Relaxed structures: LaTaO4

One point defect at a time was put into LaTaO4: O vacancy (site 1 of 4); O vacancy (site 3 of 4). The perfect cell has 24 atoms. Its lattice was held, and the atoms relaxed.

A neutral O vacancy (site 1 of 4) in LaTaO4 (P21/c), 24-atom cell, relaxed in r2SCAN (VASP):
23
Lattice="0 -5.5762 0 -7.6771 0 0.0075 1.5284 0 -7.6668" pbc="T T T"
O -4.834 -1.014 -7.232
La -3.642 -4.286 -6.875
O -1.296 -2.864 -6.698
O -1.671 -5.475 -6.365
Ta -0.063 -4.262 -6.17
O -6.068 -3.254 -6.031
O 0.691 -0.464 -5.508
Ta -5.345 -1.506 -5.256
O -3.714 -2.709 -5.092
O -4.153 -0.04 -4.866
La -1.748 -1.52 -4.594
O -0.491 -3.677 -4.281
O -5.711 -1.876 -3.402
La -4.424 -4.042 -3.064
O -2 -5.53 -2.803
O -2.427 -2.882 -2.502
O -6.805 -5.1 -2.362
Ta -0.799 -4.098 -2.337
O -0.04 -2.37 -1.573
Ta -6.151 -1.253 -1.445
O -4.51 -0.042 -1.251
La -2.504 -1.226 -0.758
O -1.164 -4.676 -0.417

A neutral O vacancy (site 1 of 4) in LaTaO4 (P21/c), 24-atom cell, relaxed in PBE (VASP):
23
Lattice="0 -5.5905 0 -7.7644 0 -0.0125 1.5257 0 -7.7126" pbc="T T T"
O -4.902 -1.006 -7.29
La -3.675 -4.315 -6.91
O -1.321 -2.865 -6.75
O -1.7 -5.5 -6.403
Ta -0.07 -4.275 -6.225
O -6.164 -3.252 -6.086
O 0.7 -0.451 -5.535
Ta -5.424 -1.507 -5.3
O -3.774 -2.719 -5.136
O -4.221 -0.028 -4.904
La -1.792 -1.544 -4.643
O -0.513 -3.68 -4.31
O -5.774 -1.875 -3.431
La -4.477 -4.04 -3.09
O -2.009 -5.567 -2.835
O -2.465 -2.896 -2.518
O -6.896 -5.12 -2.381
Ta -0.816 -4.112 -2.369
O -0.029 -2.388 -1.584
Ta -6.24 -1.245 -1.468
O -4.568 -0.026 -1.275
La -2.565 -1.222 -0.784
O -1.196 -4.696 -0.428

A neutral O vacancy (site 3 of 4) in LaTaO4 (P21/c), 24-atom cell, relaxed in r2SCAN (VASP):
23
Lattice="0 -5.5762 0 -7.6771 0 0.0075 1.5284 0 -7.6668" pbc="T T T"
La -3.66 -4.244 -6.908
O -1.241 -2.805 -6.61
O -1.665 -5.448 -6.345
Ta -0.065 -4.251 -6.15
O -6.045 -3.275 -6.089
O 0.725 -0.492 -5.593
Ta -5.349 -1.533 -5.32
O -3.703 -2.722 -5.075
O -4.17 -0.07 -4.935
La -1.761 -1.502 -4.584
O -0.424 -3.737 -4.235
O -5.74 -1.962 -3.47
La -4.376 -4.066 -3.08
O -2.053 -5.492 -2.793
O -2.399 -2.851 -2.544
Ta -0.82 -4.077 -2.299
O -6.844 -5.147 -2.182
O -0.066 -2.334 -1.55
Ta -6.075 -1.304 -1.456
O -4.521 -0.098 -1.229
O -4.855 -2.719 -1.065
La -2.482 -1.247 -0.727
O -1.262 -4.634 -0.42
